Relaxed structures: YZr4Ru5

Films of YZr4Ru5 were cut with (110) or (101) faces. Each has the bulk's composition, and bare surfaces. Indices refer to the conventional cell of the ordered crystal (P4/mmm). On the cubic axes of the simpler crystal in which Y and Zr aren't told apart, (110) is of the type {110} and (101) is of the type {510}. The in-plane lattice was held at the bulk's, and all atoms relaxed.

YZr4Ru5 (P4/mmm), relaxed in r2SCAN+rVV10:
{"group": "P4/mmm", "cell": {"a": 3.271, "c": 16.467}, "sites": [["Ru", "1d", 0.5, 0.5, 0.5], ["Ru", "2h", 0.5, 0.5, 0.1124], ["Ru", "2h", 0.5, 0.5, 0.3051], ["Y", "1a", 0, 0, 0], ["Zr", "2g", 0, 0, 0.2031], ["Zr", "2g", 0, 0, 0.4013]]}

The (110) surface of YZr4Ru5 (P4/mmm), 9.2 Å film, relaxed in r2SCAN+rVV10:
40
Lattice="16.4669 0 0 0 4.6258 0 0 0 19.8941" pbc="T T F"
Y 0 2.313 6.197
Zr 3.379 2.313 6.531
Zr 6.617 2.313 6.49
Zr 9.849 2.313 6.49
Zr 13.088 2.313 6.531
Ru 1.901 0 6.6
Ru 14.566 0 6.6
Ru 5.02 0 6.689
Ru 8.233 0 6.693
Ru 11.446 0 6.689
Y 0 0 8.722
Zr 3.329 0 8.793
Zr 6.607 0 8.789
Zr 9.859 0 8.789
Zr 13.137 0 8.793
Ru 1.804 2.313 8.754
Ru 5.009 2.313 8.785
Ru 8.233 2.313 8.782
Ru 11.458 2.313 8.785
Ru 14.662 2.313 8.754
Ru 1.804 0 11.14
Ru 5.009 0 11.109
Ru 8.233 0 11.112
Ru 11.458 0 11.109
Ru 14.662 0 11.14
Zr 3.329 2.313 11.101
Zr 6.607 2.313 11.106
Zr 9.859 2.313 11.106
Zr 13.137 2.313 11.101
Y 0 2.313 11.172
Ru 5.02 2.313 13.205
Ru 8.233 2.313 13.201
Ru 11.446 2.313 13.205
Ru 1.901 2.313 13.294
Ru 14.566 2.313 13.294
Zr 3.379 0 13.363
Zr 6.617 0 13.404
Zr 9.849 0 13.404
Zr 13.088 0 13.363
Y 0 0 13.697

The (101) surface of YZr4Ru5 (P4/mmm), 9.6 Å film, relaxed in r2SCAN:
30
Lattice="16.8422 0 0 0 3.2811 0 0 0 21.935" pbc="T T F"
Zr 9.467 0 6.646
Ru 1.556 1.641 6.706
Zr 12.798 0 7.338
Ru 4.729 1.641 7.375
Y 16.296 0 7.544
Ru 7.955 1.641 7.823
Zr 2.724 0 8.306
Ru 10.951 1.641 8.422
Zr 5.926 0 8.93
Ru 14.058 1.641 8.923
Ru 0.813 1.641 9.641
Zr 9.065 0 9.813
Ru 3.984 1.641 10.314
Zr 12.288 0 10.473
Y 15.568 0 10.967
Ru 7.146 1.641 10.967
Zr 2.005 0 11.462
Ru 10.309 1.641 11.621
Zr 5.228 0 12.122
Ru 13.48 1.641 12.294
Zr 8.367 0 13.005
Ru 0.235 1.641 13.012
Ru 3.342 1.641 13.513
Zr 11.569 0 13.629
Ru 6.338 1.641 14.112
Y 14.839 0 14.391
Zr 1.495 0 14.597
Ru 9.564 1.641 14.56
Ru 12.737 1.641 15.229
Zr 4.826 0 15.289

The (101) surface of YZr4Ru5 (P4/mmm), 9.6 Å film, relaxed in PBEsol:
30
Lattice="16.7069 0 0 0 3.2499 0 0 0 21.935" pbc="T T F"
Zr 9.405 0 6.677
Ru 1.531 1.625 6.753
Zr 12.699 0 7.367
Ru 4.684 1.625 7.406
Y 16.156 0 7.565
Ru 7.893 1.625 7.846
Zr 2.703 0 8.331
Ru 10.866 1.625 8.451
Zr 5.883 0 8.948
Ru 13.951 1.625 8.949
Ru 0.794 1.625 9.651
Zr 8.997 0 9.824
Ru 3.952 1.625 10.317
Zr 12.193 0 10.481
Y 15.443 0 10.967
Ru 7.089 1.625 10.967
Zr 1.986 0 11.453
Ru 10.227 1.625 11.618
Zr 5.182 0 12.111
Ru 13.384 1.625 12.284
Zr 8.296 0 12.987
Ru 0.227 1.625 12.986
Ru 3.313 1.625 13.483
Zr 11.475 0 13.604
Ru 6.285 1.625 14.089
Y 14.729 0 14.37
Ru 9.494 1.625 14.529
Zr 1.479 0 14.567
Ru 12.648 1.625 15.182
Zr 4.773 0 15.258

The (101) surface of YZr4Ru5 (P4/mmm), 9.6 Å film, relaxed in r2SCAN+rVV10:
30
Lattice="16.7886 0 0 0 3.2709 0 0 0 21.935" pbc="T T F"
Zr 9.432 0 6.649
Ru 1.554 1.635 6.714
Zr 12.758 0 7.341
Ru 4.713 1.635 7.379
Y 16.24 0 7.548
Ru 7.923 1.635 7.833
Zr 2.715 0 8.317
Ru 10.916 1.635 8.43
Zr 5.907 0 8.939
Ru 14.017 1.635 8.931
Ru 0.806 1.635 9.643
Zr 9.038 0 9.814
Ru 3.97 1.635 10.315
Zr 12.251 0 10.471
Y 15.518 0 10.967
Ru 7.124 1.635 10.967
Zr 1.997 0 11.464
Ru 10.277 1.635 11.62
Zr 5.209 0 12.121
Ru 13.441 1.635 12.292
Zr 8.341 0 12.996
Ru 0.23 1.635 13.004
Ru 3.332 1.635 13.505
Zr 11.533 0 13.618
Ru 6.324 1.635 14.102
Y 14.796 0 14.387
Zr 1.49 0 14.594
Ru 9.534 1.635 14.556
Ru 12.693 1.635 15.221
Zr 4.815 0 15.286
